Relaxed structures from a DFT study of Ge (Fd-3m) with Sn on 3.12% of the Ge sites (1.4×10²¹ cm⁻³); periodic array of neutral dopants, at the undoped r2SCAN lattice

They can include metastable forms, forms that only their symmetry keeps from distorting, and reference structures, such as a clean host or a free molecule. Many lattices were held, and may come from another functional.

A doped cell (Ge31Sn), relaxed in r2SCAN on the undoped crystal's lattice:
{"group": "I-43m", "cell": {"a": 11.353}, "sites": [["Ge", "6b", 0, 0, 0.5], ["Ge", "8c", 0.1315, 0.1315, 0.8685], ["Ge", "24g", 0.0003, 0.2519, 0.7481], ["Ge", "24g", 0.124, 0.124, 0.375], ["Sn", "2a", 0, 0, 0]]}
